Relaxed structures: SnGe3

The amount of B in SnGe3 was varied, by putting it in place of one Ge atom (next to 4 Ge) in cells of 32, 16 and 8 atoms. In each cell the atoms and the lattice relaxed.

SnGe3 (Pmn21), relaxed in LDA (GPAW):
{"group": "Pmn2_1", "cell": {"a": 4.126, "b": 8.266, "c": 5.836}, "sites": [["Ge", "2a", 0, 0.1166, 0.2483], ["Ge", "2a", 0, 0.3626, 0.0181], ["Ge", "2a", 0, 0.887, 0.9833], ["Sn", "2a", 0, 0.6323, 0.2504]]}

B substituting for Ge (next to 4 Ge) in SnGe3 (Pmn21), 4.17% B, relaxed in LDA (GPAW):
32
Lattice="-8.1189 -0.0011 -5.7907 8.1189 -0.0011 -5.7907 0 -8.1836 -5.7923" pbc="T T T"
Ge 0.033 -7.284 -15.994
Ge -2.01 -7.292 -14.603
Ge 2.03 -7.221 -14.572
Sn 2.03 -5.079 -13.06
Sn -2.022 -5.188 -13.033
Ge 0.261 -0.921 -11.853
Ge -4.08 -5.204 -11.45
Ge 0.027 -5.24 -11.437
Ge 4.033 -5.24 -11.437
Ge -4.092 -7.283 -10.203
Sn 0.023 -2.957 -10.203
Sn 4.037 -2.957 -10.203
Ge 0.049 -7.266 -10.084
Ge 4.01 -7.266 -10.084
Sn -4.119 -2.989 -10.086
Ge -2.049 -7.291 -8.812
Ge 2.03 -7.5 -8.597
Ge -2.011 -2.959 -8.598
Ge 2.03 -2.984 -8.58
Ge 6.071 -2.959 -8.598
Ge -6.089 -2.705 -8.401
Sn 2.03 -5.233 -7.276
B -6.089 -0.946 -7.253
Sn -2.038 -5.187 -7.242
Ge -2.117 -0.959 -7.231
Ge 6.176 -0.959 -7.231
Ge 2.03 -0.946 -7.242
Ge -4.32 -0.919 -6.062
Ge -0.04 -0.927 -5.882
Ge 4.099 -0.927 -5.882
Ge 0.02 -5.203 -5.659
Sn 0.059 -2.988 -4.295

B substituting for Ge (next to 4 Ge) in SnGe3 (Pmn21), 8.33% B, relaxed in LDA (GPAW):
16
Lattice="-4.0133 -0.0029 -5.7344 4.0133 -0.0029 -5.7344 0 -8.0937 -0.0042" pbc="T T T"
Ge -0.002 -5.17 -11.306
Sn 0.043 -2.904 -10.053
Ge 0.032 -7.243 -10.048
Ge 2.007 -7.409 -8.553
Ge -2.007 -2.934 -8.504
Ge 2.007 -2.681 -8.353
Sn -2.007 -5.138 -7.178
Sn 2.007 -5.092 -7.222
B 2.007 -0.933 -7.185
Ge -2.007 -0.954 -7.126
Ge 0.229 -0.913 -6.001
Ge 3.784 -0.913 -6.001
Ge 0.002 -5.167 -5.571
Ge -0.032 -7.24 -4.314
Sn -0.043 -2.901 -4.319
Ge 2.007 -7.215 -2.987

B substituting for Ge (next to 4 Ge) in SnGe3 (Pmn21), 16.7% B, relaxed in LDA (GPAW):
8
Lattice="-3.7702 0 0 0 -0.0013 -5.7832 0 -7.9878 -0.002" pbc="T T T"
Ge 0 -5.118 -5.511
Ge 0 -7.237 -4.371
Sn 0 -2.783 -4.413
Ge -1.885 -7.344 -2.844
Ge -1.885 -2.635 -2.593
Sn -1.885 -5.049 -1.533
B -1.885 -0.91 -1.442
Ge 0 -0.881 -0.434
